Relaxed structures: Sc2AlNbO7

The Al and Nb atoms of Sc2AlNbO7 were arranged in different patterns on the sites that they share. All patterns used one cell of 22 atoms with 4 of these sites, and the atoms and the lattice relaxed.

Sc2AlNbO7 (Cm), relaxed in r2SCAN (VASP):
{"group": "Cm", "cell": {"a": 6.397, "b": 8.875, "c": 5.163, "beta": 100.52}, "sites": [["Al", "2a", 0.2478, 0.5, 0.6048], ["Nb", "2a", 0.2522, 0, 0.4016], ["O", "2a", 0.0693, 0.5, 0.2877], ["O", "2a", 0.4238, 0, 0.7461], ["O", "2a", 0.4929, 0.5, 0.4918], ["O", "4b", 0.2331, 0.1752, 0.1995], ["O", "4b", 0.2697, 0.3306, 0.7941], ["Sc", "4b", 0.0041, 0.3098, 0.9904]]}

Sc2AlNbO7 (Cm), relaxed in PBEsol (VASP):
{"group": "Cm", "cell": {"a": 6.344, "b": 8.867, "c": 5.162, "beta": 100.27}, "sites": [["Al", "2a", 0.2422, 0.5, 0.6082], ["Nb", "2a", 0.2521, 0, 0.4005], ["O", "2a", 0.0691, 0.5, 0.283], ["O", "2a", 0.4324, 0, 0.7415], ["O", "2a", 0.4939, 0.5, 0.499], ["O", "4b", 0.2307, 0.1748, 0.198], ["O", "4b", 0.2706, 0.3282, 0.7956], ["Sc", "4b", 0.0039, 0.3102, 0.9903]]}

Sc2AlNbO7 (Cm), relaxed in optPBE-vdW (VASP):
{"group": "Cm", "cell": {"a": 6.455, "b": 8.93, "c": 5.203, "beta": 100.75}, "sites": [["Al", "2a", 0.2501, 0.5, 0.6042], ["Nb", "2a", 0.2528, 0, 0.401], ["O", "2a", 0.0689, 0.5, 0.288], ["O", "2a", 0.421, 0, 0.7479], ["O", "2a", 0.4935, 0.5, 0.4891], ["O", "4b", 0.2332, 0.1759, 0.1998], ["O", "4b", 0.2699, 0.3306, 0.7949], ["Sc", "4b", 0.0037, 0.3097, 0.9902]]}

Sc2AlNbO7 (C2/m), C2/m order with 100% unlike pairs, relaxed in PBEsol (VASP):
{"group": "C2/m", "cell": {"a": 11.077, "b": 8.922, "c": 6.332, "beta": 113.69}, "sites": [["Al", "4i", 0.1955, 0.5, 0.437], ["Nb", "4i", 0.1992, 0, 0.9488], ["O", "4i", 0.1302, 0.5, 0.0544], ["O", "4i", 0.141, 0, 0.5765], ["O", "4i", 0.2449, 0, 0.2558], ["O", "8j", 0.0978, 0.3331, 0.366], ["O", "8j", 0.1028, 0.179, 0.8741], ["Sc", "4g", 0, 0.3161, 0], ["Sc", "4h", 0, 0.1972, 0.5]]}

Sc2AlNbO7 (C2/m), C2/m order with 100% unlike pairs, relaxed in optPBE-vdW (VASP):
{"group": "C2/m", "cell": {"a": 11.126, "b": 9.001, "c": 6.438, "beta": 113.58}, "sites": [["Al", "4i", 0.1985, 0.5, 0.4472], ["Nb", "4i", 0.1981, 0, 0.9479], ["O", "4i", 0.1287, 0.5, 0.0422], ["O", "4i", 0.142, 0, 0.5781], ["O", "4i", 0.2387, 0, 0.2508], ["O", "8j", 0.0997, 0.3351, 0.367], ["O", "8j", 0.1023, 0.1797, 0.8717], ["Sc", "4g", 0, 0.3171, 0], ["Sc", "4h", 0, 0.1993, 0.5]]}

Sc2AlNbO7 (C2/m), C2/m order with 0% unlike pairs, relaxed in r2SCAN (VASP):
{"group": "C2/m", "cell": {"a": 10.994, "b": 8.721, "c": 6.678, "beta": 114.16}, "sites": [["Al", "4i", 0.0418, 0, 0.2733], ["Nb", "4i", 0.054, 0.5, 0.8058], ["O", "2a", 0, 0, 0], ["O", "2d", 0, 0.5, 0.5], ["O", "4i", 0.1157, 0, 0.7004], ["O", "4i", 0.1165, 0.5, 0.1753], ["O", "8j", 0.144, 0.1711, 0.3812], ["O", "8j", 0.1528, 0.3269, 0.8753], ["Sc", "8j", 0.2362, 0.1861, 0.7152]]}

Sc2AlNbO7 (C2/m), C2/m order with 0% unlike pairs, relaxed in PBEsol (VASP):
{"group": "C2/m", "cell": {"a": 11.003, "b": 8.697, "c": 6.623, "beta": 114.13}, "sites": [["Al", "4i", 0.042, 0, 0.2771], ["Nb", "4i", 0.0544, 0.5, 0.8077], ["O", "2a", 0, 0, 0], ["O", "2d", 0, 0.5, 0.5], ["O", "4i", 0.1163, 0, 0.6958], ["O", "4i", 0.1165, 0.5, 0.1748], ["O", "8j", 0.1439, 0.1736, 0.3811], ["O", "8j", 0.1533, 0.3264, 0.8748], ["Sc", "8j", 0.2372, 0.1864, 0.716]]}

Sc2AlNbO7 (C2/m), C2/m order with 0% unlike pairs, relaxed in optPBE-vdW (VASP):
{"group": "C2/m", "cell": {"a": 11.049, "b": 8.784, "c": 6.752, "beta": 113.84}, "sites": [["Al", "4i", 0.0418, 0, 0.2717], ["Nb", "4i", 0.0541, 0.5, 0.8044], ["O", "2a", 0, 0, 0], ["O", "2d", 0, 0.5, 0.5], ["O", "4i", 0.1159, 0, 0.7008], ["O", "4i", 0.1166, 0.5, 0.1749], ["O", "8j", 0.1443, 0.171, 0.3817], ["O", "8j", 0.1527, 0.3268, 0.8709], ["Sc", "8j", 0.2356, 0.1853, 0.7125]]}
